Relaxed structures: PbCdSeTe

In PbCdSeTe, one Pb atom in 9 (next to 3 Se) was replaced by Al, In or Sn. All runs used one cell of 36 atoms, in which the atoms and the lattice relaxed.

PbCdSeTe (P1), relaxed in r2SCAN+rVV10:
36
Lattice="3.6642 -4.3874 -9.284 -6.2356 2.1966 -9.0004 9.8997 6.5839 -0.2863" pbc="T T T"
Te 3.766 0.002 -15.488
Pb 1.772 2.196 -15.074
Cd 6.618 4.391 -15.045
Pb 9.257 2.198 -12.984
Pb -0.642 0.003 -12.699
Se 7.508 4.393 -12.602
Pb 2.8 0.007 -12.412
Pb 2.8 4.397 -12.413
Se -2.392 2.198 -12.317
Te 4.456 -2.187 -11.316
Te 4.456 2.202 -11.317
Te 4.456 6.592 -11.318
Se 10.424 2.2 -10.358
Se 0.524 0.006 -10.072
Se 0.524 4.395 -10.073
Cd 1.962 -2.189 -9.552
Cd 1.962 2.2 -9.553
Cd 1.962 6.59 -9.554
Te 7.299 -0.004 -8.886
Te 7.299 4.385 -8.887
Cd 5.623 -2.199 -8.614
Te -2.601 2.19 -8.601
Cd 5.623 2.19 -8.615
Cd 5.623 6.58 -8.616
Se 3.377 -2.196 -7.228
Se 3.377 2.193 -7.229
Se 3.377 6.583 -7.23
Te 10.002 2.195 -6.489
Te 0.102 0 -6.203
Pb 8.008 4.389 -6.075
Cd 2.954 -0.001 -5.759
Pb -1.892 2.194 -5.789
Cd 2.954 4.389 -5.76
Pb 5.593 2.196 -3.699
Se 3.844 4.391 -3.317
Pb -0.865 0.005 -3.127

Al substituting for Pb (next to 3 Se) in PbCdSeTe (P1), 1 in 9, relaxed in rVV10:
36
Lattice="3.6475 -4.5537 -9.5402 -6.0592 2.2681 -9.173 9.7181 6.8394 -0.3623" pbc="T T T"
Te 3.893 -0.004 -15.745
Pb 1.82 2.239 -15.607
Cd 6.804 4.429 -15.585
Se 7.663 4.33 -13.05
Pb 2.879 0.016 -12.773
Pb -0.492 0.085 -12.819
Pb 2.844 4.525 -12.82
Se -2.358 2.254 -12.537
Al 8.677 2.29 -12.379
Te 4.292 6.991 -11.765
Te 4.262 -2.464 -11.669
Te 4.449 2.298 -11.617
Se 10.127 2.28 -10.471
Se 0.473 0.059 -10.082
Se 0.458 4.495 -10.135
Cd 1.914 6.736 -9.943
Cd 1.93 -2.192 -9.804
Cd 2.034 2.29 -9.783
Te 7.198 -0.056 -9.349
Te 7.262 4.55 -9.323
Cd 5.706 6.9 -9.124
Cd 5.565 -2.322 -8.95
Te -2.367 2.332 -8.94
Cd 5.654 2.257 -8.865
Se 3.455 6.851 -7.629
Se 3.383 -2.307 -7.384
Se 3.458 2.297 -7.331
Te 9.897 2.264 -6.647
Pb 7.83 4.504 -6.412
Te 0.084 0.006 -6.249
Cd 3.222 4.701 -6.063
Pb -1.871 2.354 -6.026
Cd 3.011 -0.016 -5.92
Pb 5.531 2.175 -3.69
Pb 8.527 6.856 -3.725
Se 4.023 4.805 -3.512

Al substituting for Pb (next to 3 Se) in PbCdSeTe (P1), 1 in 9, relaxed in r2SCAN+rVV10:
36
Lattice="3.7607 -4.487 -9.5473 -5.8428 2.2326 -9.0241 9.6147 6.7367 -0.5163" pbc="T T T"
Cd 6.959 4.362 -15.654
Te 4.051 4.464 -15.687
Te 4.12 -0.009 -15.607
Pb 2.079 2.196 -15.568
Se 7.849 4.272 -13.177
Pb -0.28 0.12 -12.772
Pb 2.984 4.436 -12.765
Pb 3.019 0.029 -12.713
Se -2.127 2.213 -12.491
Al 8.76 2.258 -12.451
Te 4.352 6.898 -11.721
Te 4.327 -2.444 -11.63
Te 4.575 2.261 -11.6
Se 10.219 2.247 -10.601
Se 0.682 4.406 -10.16
Se 0.697 0.069 -10.101
Cd 2.042 6.639 -9.911
Cd 2.057 -2.17 -9.774
Cd 2.208 2.251 -9.763
Te 7.234 -0.059 -9.401
Te 7.295 4.491 -9.35
Cd 5.757 6.807 -9.147
Cd 5.623 -2.288 -8.985
Cd 5.733 2.223 -8.902
Te -2.227 2.301 -8.802
Se 3.554 6.75 -7.651
Se 3.487 -2.271 -7.412
Se 3.585 2.253 -7.362
Pb 7.862 4.441 -6.502
Te 0.178 0.007 -6.098
Cd 3.268 4.623 -6.138
Cd 3.073 -0.017 -5.997
Pb -1.73 2.323 -5.956
Pb 5.534 2.09 -3.797
Pb 8.426 6.753 -3.817
Se 4.133 4.726 -3.655

In substituting for Pb (next to 3 Se) in PbCdSeTe (P1), 1 in 9, relaxed in rVV10:
36
Lattice="3.4591 -4.4808 -9.3096 -6.3727 2.2293 -9.2052 9.8338 6.712 -0.0945" pbc="T T T"
Te 3.42 -0.029 -15.597
Pb 1.401 2.232 -15.219
Cd 6.298 4.418 -15.038
Pb -0.845 -0.028 -12.744
In 8.989 2.186 -12.641
Se 7.25 4.367 -12.568
Pb 2.595 0.013 -12.503
Pb 2.582 4.455 -12.48
Se -2.656 2.218 -12.438
Te 4.28 6.722 -11.486
Te 4.291 -2.226 -11.445
Te 4.294 2.235 -11.394
Se 0.248 4.453 -10.067
Se 0.25 -0.017 -10.025
Se 10.07 2.231 -10.022
Cd 1.769 -2.247 -9.585
Cd 1.76 2.218 -9.599
Cd 1.725 6.698 -9.603
Te 7.167 -0.01 -8.914
Te 7.146 4.478 -8.919
Te -2.675 2.238 -8.816
Cd 5.456 -2.236 -8.681
Cd 5.45 6.72 -8.736
Cd 5.475 2.226 -8.64
Se 3.202 6.702 -7.275
Se 3.217 -2.253 -7.209
Se 3.208 2.234 -7.216
Te 9.772 2.281 -6.405
Te -0.085 0.008 -6.291
Pb 7.67 4.506 -5.995
Pb -2.154 2.234 -5.895
Cd 2.829 -0.009 -5.73
Cd 2.865 4.5 -5.742
Pb 5.509 2.227 -3.576
Pb -0.959 0.031 -3.221
Se 3.752 4.515 -3.249

In substituting for Pb (next to 3 Se) in PbCdSeTe (P1), 1 in 9, relaxed in r2SCAN+rVV10:
36
Lattice="3.6102 -4.3876 -9.3585 -6.133 2.2022 -9.0703 9.7375 6.5809 -0.2944" pbc="T T T"
Te 3.715 -0.022 -15.535
Pb 1.722 2.193 -15.258
Cd 6.597 4.351 -15.233
In 9.126 2.206 -12.758
Se 7.44 4.309 -12.767
Pb -0.607 0.012 -12.726
Pb 2.765 0.031 -12.531
Pb 2.771 4.368 -12.531
Se -2.38 2.205 -12.422
Te 4.368 -2.194 -11.46
Te 4.373 6.607 -11.488
Te 4.421 2.197 -11.404
Se 10.199 2.2 -10.247
Se 0.488 0.012 -10.075
Se 0.477 4.384 -10.102
Cd 1.91 6.584 -9.66
Cd 1.932 -2.184 -9.614
Cd 1.949 2.205 -9.629
Te 7.237 -0.012 -9.022
Te 7.222 4.381 -9.021
Cd 5.538 -2.189 -8.764
Cd 5.559 6.582 -8.8
Te -2.523 2.209 -8.724
Cd 5.567 2.177 -8.704
Se 3.35 6.578 -7.364
Se 3.353 -2.19 -7.281
Se 3.351 2.197 -7.278
Te 9.842 2.215 -6.461
Te 0.031 0.009 -6.166
Pb 7.749 4.386 -6.168
Pb -1.997 2.206 -5.871
Cd 2.99 4.433 -5.851
Cd 2.922 0.002 -5.819
Pb 5.53 2.187 -3.681
Se 3.849 4.476 -3.394
Pb -0.972 0.008 -3.209

Sn substituting for Pb (next to 3 Se) in PbCdSeTe (P1), 1 in 9, relaxed in rVV10:
36
Lattice="3.5088 -4.4759 -9.2735 -6.401 2.2385 -9.1583 9.909 6.7132 -0.1155" pbc="T T T"
Te 3.489 -0.01 -15.556
Pb 1.462 2.234 -15.131
Cd 6.37 4.443 -14.976
Sn 9.085 2.243 -12.857
Pb -0.842 -0.007 -12.714
Se 7.327 4.377 -12.502
Pb 2.634 4.474 -12.456
Pb 2.636 0.01 -12.444
Se -2.642 2.238 -12.37
Te 4.341 6.71 -11.377
Te 4.34 -2.217 -11.346
Te 4.329 2.246 -11.344
Se 10.162 2.244 -10.226
Se 0.274 0.005 -10.016
Se 0.275 4.475 -10.036
Cd 1.781 -2.234 -9.579
Cd 1.793 2.242 -9.564
Cd 1.771 6.717 -9.613
Te 7.206 -0.009 -8.861
Te 7.211 4.461 -8.846
Te -2.702 2.24 -8.734
Cd 5.506 -2.241 -8.584
Cd 5.512 2.228 -8.58
Cd 5.524 6.705 -8.621
Se 3.223 6.719 -7.253
Se 3.218 -2.251 -7.189
Se 3.231 2.238 -7.177
Te 9.89 2.238 -6.425
Te -0.049 0.001 -6.309
Pb 7.832 4.473 -5.945
Pb -2.088 2.232 -5.831
Cd 2.83 -0.01 -5.687
Cd 2.873 4.511 -5.716
Pb 5.551 2.248 -3.572
Pb -0.874 0.015 -3.176
Se 3.82 4.58 -3.238

Sn substituting for Pb (next to 3 Se) in PbCdSeTe (P1), 1 in 9, relaxed in r2SCAN+rVV10:
36
Lattice="3.6629 -4.3839 -9.2791 -6.2156 2.1933 -8.9878 9.8808 6.5805 -0.2935" pbc="T T T"
Te 3.783 -0.007 -15.446
Pb 1.795 2.193 -15.069
Cd 6.633 4.352 -15.036
Sn 9.292 2.201 -12.994
Pb -0.61 -0.009 -12.663
Se 7.58 4.274 -12.607
Pb 2.816 0.011 -12.412
Pb 2.816 4.382 -12.423
Se -2.365 2.194 -12.297
Te 4.462 -2.169 -11.288
Te 4.452 2.2 -11.288
Te 4.466 6.572 -11.325
Se 10.364 2.204 -10.436
Se 0.507 4.386 -10.058
Se 0.504 0.006 -10.033
Cd 1.953 -2.188 -9.562
Cd 1.943 6.585 -9.605
Cd 1.964 2.198 -9.542
Te 7.284 -0.008 -8.884
Te 7.285 4.372 -8.866
Cd 5.597 -2.189 -8.576
Te -2.602 2.199 -8.579
Cd 5.609 2.182 -8.577
Cd 5.622 6.573 -8.616
Se 3.35 6.589 -7.289
Se 3.343 -2.204 -7.212
Se 3.363 2.195 -7.199
Te 9.999 2.196 -6.489
Te 0.079 0.004 -6.214
Pb 7.974 4.389 -6.049
Pb -1.92 2.189 -5.76
Cd 2.981 4.431 -5.776
Cd 2.926 -0.007 -5.737
Pb 5.598 2.206 -3.696
Se 3.917 4.507 -3.34
Pb -0.851 0.014 -3.143
